Relaxed structures: TiIrO4

One point defect at a time was put into TiIrO4: O vacancy (next to 1 Ir and 2 Ti); Ti vacancy; Ir vacancy. The perfect cell has 24 atoms. Its lattice was held, and the atoms relaxed.

TiIrO4 (Cmmm), relaxed in LDA:
{"group": "Cmmm", "cell": {"a": 6.352, "b": 6.383, "c": 3.037}, "sites": [["Ir", "2c", 0, 0.5, 0.5], ["O", "4h", 0.1931, 0, 0.5], ["O", "4i", 0, 0.3062, 0], ["Ti", "2a", 0, 0, 0]]}

A neutral O vacancy (next to 1 Ir and 2 Ti) in TiIrO4 (Cmmm), 24-atom cell, relaxed in LDA:
{"group": "Imm2", "cell": {"a": 6.383, "b": 12.147, "c": 6.352}, "sites": [["Ir", "2a", 0, 0, 0.5533], ["Ir", "2b", 0, 0.5, 0.4952], ["Ir", "4d", 0, 0.2494, 0.4991], ["O", "2a", 0, 0, 0.1168], ["O", "2b", 0, 0.5, 0.1902], ["O", "2b", 0, 0.5, 0.8026], ["O", "4d", 0, 0.2472, 0.1919], ["O", "4d", 0, 0.258, 0.8027], ["O", "8e", 0.1914, 0.1225, 0.5224], ["O", "8e", 0.1942, 0.3746, 0.4902], ["Ti", "4d", 0, 0.1348, 0.0003], ["Ti", "4d", 0, 0.3781, 0.9983]]}

A neutral Ti vacancy in TiIrO4 (Cmmm), 24-atom cell, relaxed in LDA:
{"group": "Immm", "cell": {"a": 6.352, "b": 6.383, "c": 12.147}, "sites": [["Ir", "4j", 0, 0.5, 0.1217], ["Ir", "4j", 0, 0.5, 0.3732], ["O", "4g", 0, 0.3175, 0], ["O", "4h", 0, 0.3117, 0.5], ["O", "8l", 0, 0.3076, 0.248], ["O", "8m", 0.1931, 0, 0.377], ["O", "8m", 0.209, 0, 0.1386], ["Ti", "2c", 0, 0, 0.5], ["Ti", "4i", 0, 0, 0.2391]]}

A neutral Ir vacancy in TiIrO4 (Cmmm), 24-atom cell, relaxed in LDA:
{"group": "Immm", "cell": {"a": 6.352, "b": 6.383, "c": 12.147}, "sites": [["Ir", "2d", 0, 0.5, 0], ["Ir", "4j", 0, 0.5, 0.2561], ["O", "4e", 0.1908, 0, 0], ["O", "4f", 0.1963, 0, 0.5], ["O", "8l", 0, 0.2881, 0.3564], ["O", "8l", 0, 0.3115, 0.1279], ["O", "8m", 0.1978, 0, 0.2468], ["Ti", "4i", 0, 0, 0.1116], ["Ti", "4i", 0, 0, 0.3728]]}
